Relaxed structures: Sc2Ti2O7

The amount of Mg in Sc2Ti2O7 was varied, by putting it in place of one Sc atom in cells of 33 and 22 atoms. In each cell the atoms and the lattice relaxed.

Mg substituting for Sc in Sc2Ti2O7 (C2/m), 16.7% Mg, spin-polarized, relaxed in r2SCAN (VASP):
{"group": "C2", "cell": {"a": 13.077, "b": 8.885, "c": 7.469, "beta": 94.29}, "sites": [["Mg", "2b", 0, 0.0187, 0.5], ["O", "2a", 0, 0.8351, 0], ["O", "4c", 0.0086, 0.5062, 0.7182], ["O", "4c", 0.0092, 0.1598, 0.7136], ["O", "4c", 0.0687, 0.8357, 0.3675], ["O", "4c", 0.0987, 0.3323, 0.9675], ["O", "4c", 0.1567, 0.6597, 0.6144], ["O", "4c", 0.1634, 0.005, 0.6204], ["O", "4c", 0.1669, 0.3294, 0.3318], ["O", "4c", 0.1756, 0.6616, 0.054], ["O", "4c", 0.1765, 0.0082, 0.0553], ["O", "4c", 0.2326, 0.3342, 0.6989], ["Sc", "2b", 0, 0.6487, 0.5], ["Sc", "4c", 0.1662, 0.5217, 0.8342], ["Sc", "4c", 0.1671, 0.1464, 0.8345], ["Ti", "4c", 0.0442, 0.3306, 0.1992], ["Ti", "4c", 0.1195, 0.8355, 0.1373], ["Ti", "4c", 0.2122, 0.8323, 0.5293]]}

Mg substituting for Sc in Sc2Ti2O7 (C2/m), 16.7% Mg, spin-polarized, relaxed in PBEsol (GPAW):
{"group": "C2", "cell": {"a": 13.027, "b": 8.843, "c": 7.448, "beta": 94.47}, "sites": [["Mg", "2b", 0, 0.0189, 0.5], ["O", "2a", 0, 0.8348, 0], ["O", "4c", 0.0092, 0.5066, 0.7175], ["O", "4c", 0.0105, 0.1591, 0.7162], ["O", "4c", 0.0685, 0.8341, 0.3672], ["O", "4c", 0.0995, 0.3331, 0.9678], ["O", "4c", 0.1564, 0.6601, 0.6162], ["O", "4c", 0.1636, 0.0059, 0.6205], ["O", "4c", 0.1659, 0.3283, 0.3338], ["O", "4c", 0.1757, 0.6607, 0.0536], ["O", "4c", 0.1766, 0.0091, 0.0549], ["O", "4c", 0.2325, 0.3347, 0.7], ["Sc", "2b", 0, 0.6489, 0.5], ["Sc", "4c", 0.1663, 0.5214, 0.8344], ["Sc", "4c", 0.1671, 0.1468, 0.8344], ["Ti", "4c", 0.0437, 0.3307, 0.1987], ["Ti", "4c", 0.1203, 0.8353, 0.1377], ["Ti", "4c", 0.2121, 0.8328, 0.5294]]}

Mg substituting for Sc in Sc2Ti2O7 (C2/m), 25% Mg, spin-polarized, relaxed in r2SCAN (VASP):
22
Lattice="-6.357 0 -0.0791 2.2309 -4.4381 5.1295 2.2309 4.4381 5.1295" pbc="T T T"
O -3.016 0.009 1.345
Ti -5.072 0.002 1.946
O -0.462 -0.026 2.563
Ti -2.211 -0.004 3.066
O -4.29 0 3.688
O -2.204 1.547 4.046
O 1.023 -2.903 4.063
O -2.181 -1.54 4.055
O 0.97 2.904 4.095
Mg -0.948 -2.787 5.09
Sc 2.231 -1.666 5.129
Sc 2.231 1.673 5.129
Sc -0.948 2.802 5.09
O -2.919 -2.903 6.117
O 0.286 -1.54 6.125
O 0.309 1.547 6.134
O -2.866 2.904 6.085
O 2.395 0 6.492
Ti 0.316 -0.004 7.114
O -1.433 -0.026 7.617
Ti 3.177 0.002 8.234
O 1.121 0.009 8.834

Mg substituting for Sc in Sc2Ti2O7 (C2/m), 25% Mg, spin-polarized, relaxed in PBEsol (GPAW):
22
Lattice="-6.328 0 -0.0807 2.2221 -4.4194 5.1214 2.2221 4.4194 5.1214" pbc="T T T"
O -2.999 -0.007 1.341
Ti -5.05 0.008 1.94
O -0.463 -0.028 2.561
Ti -2.209 -0.012 3.067
O -4.277 0.011 3.687
O -2.196 -1.542 4.046
O 1.019 -2.879 4.053
O -2.19 1.538 4.052
O 0.974 2.897 4.101
Mg -0.942 -2.774 5.081
Sc 2.222 -1.652 5.121
Sc 2.222 1.663 5.121
Sc -0.942 2.792 5.081
O -2.903 -2.879 6.11
O 0.312 -1.542 6.116
O 0.306 1.538 6.11
O -2.858 2.897 6.061
O 2.393 0.011 6.475
Ti 0.325 -0.012 7.095
O -1.421 -0.028 7.601
Ti 3.166 0.008 8.222
O 1.116 -0.007 8.821
